Relaxed structures: HfZrGeSnO8

One point defect at a time was put into HfZrGeSnO8: H interstitial; Li interstitial. The perfect cell has 24 atoms. Its lattice was held, and the atoms relaxed.

A neutral H interstitial in HfZrGeSnO8 (I-4), 24-atom cell, spin-polarized, relaxed in PBEsol:
25
Lattice="-2.4881 -2.4881 -5.2629 2.4881 2.4881 -5.2629 4.9763 -4.9763 0" pbc="T T T"
O 3.74 -4.08 -9.615
O 1.229 -0.972 -9.598
Sn 0 -2.488 -7.784
Sn 4.976 -2.488 -7.762
O 0.952 -0.953 -6.952
O 3.986 -3.997 -6.946
O 1.439 -3.531 -6.208
O -1.439 -1.445 -6.208
O 3.492 -1.324 -6.19
O 1.484 1.324 -6.19
H 2.488 -4.976 -5.267
Zr 0.037 -4.971 -5.235
Zr 4.939 -4.981 -5.235
Ge 2.485 -2.441 -5.233
Ge 2.492 2.441 -5.233
O 3.725 -3.384 -4.352
O 1.259 -1.517 -4.336
O 3.932 -0.932 -3.565
O 1.044 0.932 -3.565
O 3.913 -5.913 -3.545
O 1.063 -4.04 -3.545
Hf 4.976 -2.488 -2.684
Hf 0 -2.488 -2.645
O 3.478 -3.467 -1.683
O 1.536 -1.536 -1.689

A neutral Li interstitial in HfZrGeSnO8 (I-4), 24-atom cell, relaxed in PBEsol:
25
Lattice="-2.4881 -2.4881 -5.2629 2.4881 2.4881 -5.2629 4.9763 -4.9763 0" pbc="T T T"
O 3.819 -3.961 -9.693
O 1.169 -0.963 -9.538
Sn 0 -2.488 -7.817
Sn 4.976 -2.488 -7.645
O 4.039 -4.116 -7.018
O 1.116 -1.019 -6.825
O 3.448 -6.272 -6.15
O 1.528 -3.68 -6.15
O 6.368 -3.529 -6.235
O 3.585 -1.447 -6.235
Ge 2.474 -2.439 -5.265
Zr 0.087 -0.019 -5.257
Zr 4.889 0.019 -5.257
Ge 2.502 2.439 -5.265
Li 2.488 -4.976 -4.997
O 3.645 -3.503 -4.43
O 1.319 -1.525 -4.275
O 3.948 -0.99 -3.656
O 1.029 0.99 -3.656
O 3.915 -5.891 -3.568
O 1.061 -4.062 -3.568
Hf 4.976 -2.488 -2.758
Hf 0 -2.488 -2.69
O 3.426 -3.349 -1.755
O 1.372 -1.469 -1.562
